DyLaRu6B3C (P-6m2)

DyLaRu6B3C was derived from DyLaRu6B4 (P6/mmm; itself made from DyRu3B2 by substitution) by replacing 25% of the B by C in an ordered pattern.

VASP relaxed the cell in PBE, with PBE PAW potentials (B, C, Ru_pv, La, Dy), a 520 eV cutoff, Gaussian smearing of 0.1 eV. A copy was also relaxed with the machine-learned potential MACE-MPA-0.

Computing times, on virtual CPUs of a shared Intel Xeon (Granite Rapids) server
Method | k-points | One run
PBE (VASP) | 7×7×5 | not given
r2SCAN+D3(BJ)-ATM (our DFT code) | 7×7×5 | 1.7 min on 16 CPUs
MACE-MPA-0 | n/a | under 1 s on 1 CPU
One run is the wall time to compute the 12-atom cell from scratch, at fixed geometry with those k-points, plus any analysis of its bands, orbitals and charges, which differs between methods.

The density of states is a broadened average over interpolated bands, and can be 20% or more from the value at the Fermi level itself. The formation energy's elemental references include diamond-cubic C. PBE: Without U the 4f levels lie too near the Fermi level. The spins were started parallel, and another order may lie lower.

The crystal is hexagonal (P-6m2). Its primitive cell in POSCAR format:
DyLaRu6B3C
1.0
5.558 0 0
-2.779 4.8134 0
0 0 5.9584
C B Ru La Dy
1 3 6 1 1
Direct
0.3333 0.6667 0
0.6667 0.3333 0
0.3333 0.6667 0.5
0.6667 0.3333 0.5
0.4986 0.9973 0.2488
0.4986 0.5014 0.2488
0.0027 0.5014 0.2488
0.4986 0.9973 0.7512
0.4986 0.5014 0.7512
0.0027 0.5014 0.7512
0 0 0
0 0 0.5

Formation energy (eV/atom): MACE-MPA-0 gives −0.364
Spin moment per atom (μB): PBE gives 0.41
Volume per atom (Å³): PBE gives 13.28, MACE-MPA-0 gives 13.46
Density of states within 0.4 eV of E_F (states/eV per atom): PBE gives 0.93

It has no band gap in PBE, and the states at the Fermi level are mainly Ru d and Dy f. PBE+U in our DFT code has no result, as its electronic state failed the program's own checks.

At 0 K, MACE-MPA-0 finds a vibration that is very soft or unstable.